Relaxed structures: MnWO4

One point defect at a time was put into MnWO4: O vacancy (3-fold site); W vacancy. The perfect cell has 36 atoms. Its lattice was held, and the atoms relaxed.

MnWO4 (Cmcm), spin-polarized, not the ground state, relaxed in HSE06:
{"group": "Cmcm", "cell": {"a": 5.867, "b": 8.863, "c": 6.737}, "sites": [["Mn", "4a", 0, 0, 0], ["O", "8f", 0, 0.2355, 0.5409], ["O", "8g", 0.2478, 0.032, 0.25], ["W", "4c", 0, 0.3521, 0.75]]}

MnWO4 (Cmcm), spin-polarized, not the ground state, relaxed in r2SCAN+rVV10:
{"group": "Cmcm", "cell": {"a": 5.863, "b": 8.657, "c": 6.521}, "sites": [["Mn", "4a", 0, 0, 0], ["O", "8f", 0, 0.2399, 0.5312], ["O", "8g", 0.2459, 0.0226, 0.25], ["W", "4c", 0, 0.3586, 0.75]]}

A neutral O vacancy (3-fold site) in MnWO4 (Cmcm), 36-atom cell, spin-polarized, not the ground state, relaxed in HSE06:
35
Lattice="2.9337 -4.4317 6.7369 2.9337 4.4317 6.7369 -5.8675 0 6.7369" pbc="T T T"
Mn 0.035 -0.046 3.327
O -1.374 -0.307 5.054
O 2.81 -2.304 6.492
O 0.038 2.023 6.456
Mn 0.017 -0.043 6.78
O -0.035 -2.101 7.024
O 2.928 2.37 7.012
O 1.468 -4.155 8.431
W -0.012 -3.127 8.439
O -4.423 0.303 8.402
O -1.453 0.291 8.428
O 1.44 0.277 8.419
W -2.933 1.322 8.427
W 2.921 1.309 8.399
O -0.007 -2.085 9.842
O 2.908 2.328 9.819
O -2.934 2.37 9.822
Mn -0.006 0.011 10.124
O -3.046 -2.302 10.336
O 2.968 -2.414 10.39
O 0.02 2.105 10.384
W -2.843 -1.352 11.784
W 2.949 -1.364 11.79
O 1.468 -0.339 11.793
O 4.416 -0.322 11.785
O -1.467 -0.193 11.792
W 0.038 3.14 11.79
O -1.436 4.178 11.788
O 0.018 2.102 13.193
Mn -2.938 -4.399 13.461
Mn -0.008 0.01 13.471
O 0.007 -2.083 13.75
O -1.463 0.289 15.143
O 1.441 0.281 15.179
Mn -0.01 0.031 16.844

A neutral O vacancy (3-fold site) in MnWO4 (Cmcm), 36-atom cell, spin-polarized, not the ground state, relaxed in PBEsol:
35
Lattice="2.92 -4.351 6.5578 2.92 4.351 6.5578 -5.8399 0 6.5578" pbc="T T T"
Mn 0.087 -0.054 3.288
O -1.352 -0.261 4.92
O 0.043 1.978 6.326
O 2.788 -2.259 6.356
Mn 0.073 -0.055 6.546
Mn 2.913 -4.319 6.558
O -0.022 -2.06 6.79
O 2.912 2.339 6.782
O 1.49 -4.117 8.216
W -0.006 -3.094 8.221
O -1.418 0.243 8.193
O 1.418 0.223 8.2
O -4.418 0.251 8.174
W -2.912 1.271 8.195
W 2.91 1.262 8.178
O -0.016 -2.035 9.633
O -2.914 2.336 9.601
O 2.901 2.291 9.612
Mn -0.014 0.011 9.839
O -3.046 -2.254 10.024
O 2.961 -2.375 10.066
O 0.012 2.055 10.066
W -2.893 -1.275 11.471
W 2.93 -1.309 11.474
O 1.425 -0.29 11.477
O 4.409 -0.26 11.473
O -1.487 -0.146 11.476
W 0.03 3.108 11.478
O -1.462 4.149 11.478
O 0.012 2.052 12.89
Mn -0.005 0.007 13.111
O 0.003 -2.037 13.33
O -1.428 0.245 14.742
O 1.415 0.233 14.777
Mn -0.003 0.028 16.403

A neutral O vacancy (3-fold site) in MnWO4 (Cmcm), 36-atom cell, spin-polarized, not the ground state, relaxed in r2SCAN:
35
Lattice="2.9339 -4.3761 6.6045 2.9339 4.3761 6.6045 -5.8679 0 6.6045" pbc="T T T"
Mn 0.072 -0.052 3.299
O -1.37 -0.259 4.955
O 2.806 -2.251 6.399
O 0.038 2.013 6.363
Mn 2.927 -4.34 6.602
Mn 0.056 -0.054 6.607
O -0.027 -2.097 6.85
O 2.929 2.33 6.844
O -1.437 0.245 8.247
O -4.426 0.254 8.236
W -2.926 1.275 8.25
W 2.922 1.263 8.24
O 1.485 -4.144 8.278
W -0.007 -3.12 8.279
O 1.435 0.227 8.256
O -0.015 -2.071 9.691
O -2.926 2.327 9.657
O 2.908 2.28 9.673
Mn -0.012 0.012 9.914
O 2.972 -2.365 10.148
O -3.055 -2.251 10.101
O 0.012 2.093 10.146
W -2.882 -1.288 11.552
W 2.944 -1.311 11.557
O 1.449 -0.288 11.558
O 4.42 -0.265 11.557
O -1.485 -0.144 11.557
W 0.031 3.133 11.56
O -1.455 4.173 11.559
O 0.013 2.091 12.973
Mn -0.006 0.01 13.204
O 0.001 -2.071 13.43
O -1.45 0.243 14.848
O 1.435 0.231 14.88
Mn -0.007 0.029 16.517

A neutral O vacancy (3-fold site) in MnWO4 (Cmcm), 36-atom cell, spin-polarized, not the ground state, relaxed in r2SCAN+rVV10:
35
Lattice="2.9316 -4.3286 6.5207 2.9316 4.3286 6.5207 -5.8632 0 6.5207" pbc="T T T"
Mn 0.092 -0.056 3.274
O -1.37 -0.222 4.892
O 2.798 -2.197 6.34
O 0.039 2.011 6.304
Mn 2.923 -4.288 6.524
Mn 0.079 -0.062 6.503
O -0.025 -2.103 6.739
O 2.926 2.288 6.74
O -4.418 0.218 8.13
O -1.429 0.211 8.129
W -2.918 1.238 8.137
W 2.92 1.226 8.139
O 1.491 -4.132 8.183
W -0.004 -3.114 8.178
O 1.435 0.188 8.154
O -0.021 -2.069 9.593
O 2.905 2.23 9.582
O -2.918 2.281 9.551
Mn -0.018 0.013 9.784
O 2.973 -2.317 9.995
O -3.058 -2.199 9.95
O 0.009 2.092 9.995
W 2.94 -1.271 11.41
W -2.9 -1.237 11.405
O 1.442 -0.251 11.41
O 4.415 -0.225 11.412
O -1.498 -0.103 11.408
W 0.029 3.126 11.415
O -1.459 4.164 11.415
O 0.011 2.09 12.833
Mn -0.007 0.012 13.034
O -0.002 -2.067 13.228
O -1.447 0.208 14.662
O 1.436 0.19 14.69
Mn -0.005 0.031 16.31

A neutral W vacancy in MnWO4 (Cmcm), 36-atom cell, spin-polarized, not the ground state, relaxed in HSE06 (doubtful):
{"group": "C2", "cell": {"a": 14.696, "b": 8.863, "c": 8.934, "beta": 115.41}, "sites": [["Mn", "4c", 0.0775, 0.1158, 0.4095], ["Mn", "4c", 0.1123, 0.5618, 0.9508], ["Mn", "4c", 0.239, 0.0803, 0.2255], ["O", "4c", 0.0284, 0.8866, 0.4673], ["O", "4c", 0.0672, 0.7822, 0.9233], ["O", "4c", 0.0732, 0.1622, 0.6551], ["O", "4c", 0.0767, 0.0238, 0.1654], ["O", "4c", 0.1039, 0.3389, 0.3927], ["O", "4c", 0.1068, 0.3529, 0.9645], ["O", "4c", 0.1166, 0.565, 0.1722], ["O", "4c", 0.1212, 0.5064, 0.7607], ["O", "4c", 0.2274, 0.0514, 0.4856], ["O", "4c", 0.2317, 0.1389, 0.9742], ["O", "4c", 0.2402, 0.8102, 0.7073], ["O", "4c", 0.2439, 0.8378, 0.2316], ["W", "2a", 0, 0.9002, 0], ["W", "4c", 0.1593, 0.2797, 0.8217], ["W", "4c", 0.1881, 0.4419, 0.3411]]}

A neutral W vacancy in MnWO4 (Cmcm), 36-atom cell, spin-polarized, not the ground state, relaxed in PBEsol:
{"group": "C2", "cell": {"a": 14.357, "b": 8.702, "c": 8.781, "beta": 114.31}, "sites": [["Mn", "4c", 0.0751, 0.1011, 0.413], ["Mn", "4c", 0.1095, 0.5688, 0.9532], ["Mn", "4c", 0.2394, 0.0729, 0.23], ["O", "4c", 0.0412, 0.9159, 0.4815], ["O", "4c", 0.0671, 0.1656, 0.6582], ["O", "4c", 0.0693, 0.788, 0.9215], ["O", "4c", 0.08, 0.036, 0.1662], ["O", "4c", 0.1007, 0.3558, 0.9667], ["O", "4c", 0.1065, 0.319, 0.3978], ["O", "4c", 0.1147, 0.5666, 0.178], ["O", "4c", 0.1214, 0.5116, 0.7608], ["O", "4c", 0.2224, 0.0427, 0.4838], ["O", "4c", 0.2309, 0.1335, 0.9759], ["O", "4c", 0.2395, 0.8007, 0.7201], ["O", "4c", 0.2426, 0.8399, 0.2332], ["W", "2a", 0, 0.9097, 0], ["W", "4c", 0.1574, 0.28, 0.8261], ["W", "4c", 0.189, 0.4328, 0.3397]]}

A neutral W vacancy in MnWO4 (Cmcm), 36-atom cell, spin-polarized, not the ground state, relaxed in r2SCAN:
{"group": "C2", "cell": {"a": 14.454, "b": 8.752, "c": 8.835, "beta": 114.43}, "sites": [["Mn", "4c", 0.0753, 0.102, 0.4106], ["Mn", "4c", 0.1062, 0.5645, 0.9492], ["Mn", "4c", 0.2407, 0.0784, 0.2297], ["O", "4c", 0.0401, 0.907, 0.4842], ["O", "4c", 0.0696, 0.7884, 0.9235], ["O", "4c", 0.0704, 0.1617, 0.6576], ["O", "4c", 0.0777, 0.0331, 0.1676], ["O", "4c", 0.1025, 0.352, 0.9661], ["O", "4c", 0.1052, 0.323, 0.3967], ["O", "4c", 0.1087, 0.5656, 0.1739], ["O", "4c", 0.1191, 0.508, 0.7589], ["O", "4c", 0.2276, 0.0484, 0.4857], ["O", "4c", 0.2319, 0.1337, 0.9757], ["O", "4c", 0.2405, 0.8113, 0.7176], ["O", "4c", 0.2428, 0.8381, 0.2327], ["W", "2a", 0, 0.9086, 0], ["W", "4c", 0.1588, 0.2778, 0.8247], ["W", "4c", 0.1857, 0.4384, 0.3393]]}

A neutral W vacancy in MnWO4 (Cmcm), 36-atom cell, spin-polarized, not the ground state, relaxed in r2SCAN+rVV10:
{"group": "C2", "cell": {"a": 14.299, "b": 8.657, "c": 8.769, "beta": 113.83}, "sites": [["Mn", "4c", 0.0762, 0.0988, 0.4119], ["Mn", "4c", 0.0995, 0.5634, 0.9431], ["Mn", "4c", 0.2426, 0.0812, 0.2318], ["O", "4c", 0.0394, 0.8968, 0.4816], ["O", "4c", 0.07, 0.7922, 0.9212], ["O", "4c", 0.0725, 0.1545, 0.6573], ["O", "4c", 0.0782, 0.038, 0.1687], ["O", "4c", 0.0993, 0.5676, 0.1688], ["O", "4c", 0.1001, 0.349, 0.9647], ["O", "4c", 0.1029, 0.3239, 0.398], ["O", "4c", 0.1167, 0.506, 0.7545], ["O", "4c", 0.2324, 0.0542, 0.4881], ["O", "4c", 0.2333, 0.1313, 0.9771], ["O", "4c", 0.2412, 0.8368, 0.234], ["O", "4c", 0.2422, 0.8181, 0.7211], ["W", "2a", 0, 0.9131, 0], ["W", "4c", 0.1593, 0.2745, 0.8241], ["W", "4c", 0.1812, 0.4431, 0.3363]]}
